Relaxed structures: NbMoS2Se2

In NbMoS2Se2, one Nb atom in 4 was replaced by In or Sb. All runs used one cell of 24 atoms, in which the atoms and the lattice relaxed.

In substituting for Nb in NbMoS2Se2 (P-6m2), 1 in 4, relaxed in PBE+D3(BJ) (VASP):
{"group": "P-6m2", "cell": {"a": 6.654, "c": 12.237}, "sites": [["In", "1b", 0, 0, 0.5], ["Mo", "1c", "1/3", "2/3", 0], ["Mo", "3j", 0.3334, 0.1667, 0], ["Nb", "3k", 0.5061, 0.0122, 0.5], ["S", "2h", "1/3", "2/3", 0.3756], ["S", "6n", 0.3505, 0.1752, 0.3666], ["Se", "2g", 0, 0, 0.1354], ["Se", "6n", 0.0005, 0.5002, 0.1352]]}

Sb substituting for Nb in NbMoS2Se2 (P-6m2), 1 in 4, relaxed in PBE+D3(BJ) (VASP):
{"group": "P-6m2", "cell": {"a": 6.689, "c": 12.204}, "sites": [["Mo", "1c", "1/3", "2/3", 0], ["Mo", "3j", 0.3334, 0.1667, 0], ["Nb", "3k", 0.5046, 0.0092, 0.5], ["S", "2h", "1/3", "2/3", 0.3754], ["S", "6n", 0.3558, 0.1779, 0.3676], ["Sb", "1b", 0, 0, 0.5], ["Se", "2g", 0, 0, 0.1353], ["Se", "6n", 0.0006, 0.5003, 0.135]]}
